Relaxed structures: NbRe2S4Se2

In NbRe2S4Se2, every Nb atom was replaced by Ti, V or Ta. Each began in the structure of NbRe2S4Se2, and the atoms and the lattice relaxed within its symmetry.

TiRe2S4Se2 (P3m1), unstable to distortion according to a learned potential, relaxed in rev-vdW-DF2 (VASP):
{"group": "P3m1", "cell": {"a": 3.332, "c": 18.628}, "sites": [["Re", "1a", 0, 0, 0.3565], ["Re", "1b", "1/3", "2/3", 0.6718], ["S", "1a", 0, 0, 0.5944], ["S", "1a", 0, 0, 0.75], ["S", "1b", "1/3", "2/3", 0.2789], ["S", "1b", "1/3", "2/3", 0.4341], ["Se", "1b", "1/3", "2/3", 0.0881], ["Se", "1b", "1/3", "2/3", 0.9106], ["Ti", "1a", 0, 0, 0.9996]]}

TaRe2S4Se2 (P3m1), unstable to distortion according to a learned potential, relaxed in rev-vdW-DF2 (VASP):
{"group": "P3m1", "cell": {"a": 3.335, "c": 18.723}, "sites": [["Re", "1a", 0, 0, 0.3578], ["Re", "1b", "1/3", "2/3", 0.6714], ["S", "1a", 0, 0, 0.5944], ["S", "1a", 0, 0, 0.7491], ["S", "1b", "1/3", "2/3", 0.2806], ["S", "1b", "1/3", "2/3", 0.4349], ["Se", "1b", "1/3", "2/3", 0.0904], ["Se", "1b", "1/3", "2/3", 0.9068], ["Ta", "1a", 0, 0, 0.9986]]}

TiRe2S4Se2 (P3m1), held on the lattice of NbRe2S4Se2, relaxed in r2SCAN+D3(BJ) (VASP):
{"group": "P3m1", "cell": {"a": 3.333, "c": 18.753}, "sites": [["Re", "1a", 0, 0, 0.3565], ["Re", "1b", "1/3", "2/3", 0.6717], ["S", "1a", 0, 0, 0.5957], ["S", "1a", 0, 0, 0.7481], ["S", "1b", "1/3", "2/3", 0.2803], ["S", "1b", "1/3", "2/3", 0.4325], ["Se", "1b", "1/3", "2/3", 0.0869], ["Se", "1b", "1/3", "2/3", 0.9124], ["Ti", "1a", 0, 0, 0.9998]]}

TiRe2S4Se2 (P3m1), held on the lattice of NbRe2S4Se2, relaxed in rev-vdW-DF2 (VASP):
{"group": "P3m1", "cell": {"a": 3.33, "c": 18.713}, "sites": [["Re", "1a", 0, 0, 0.3566], ["Re", "1b", "1/3", "2/3", 0.6719], ["S", "1a", 0, 0, 0.5948], ["S", "1a", 0, 0, 0.7498], ["S", "1b", "1/3", "2/3", 0.2792], ["S", "1b", "1/3", "2/3", 0.4339], ["Se", "1b", "1/3", "2/3", 0.0876], ["Se", "1b", "1/3", "2/3", 0.9107], ["Ti", "1a", 0, 0, 0.9994]]}
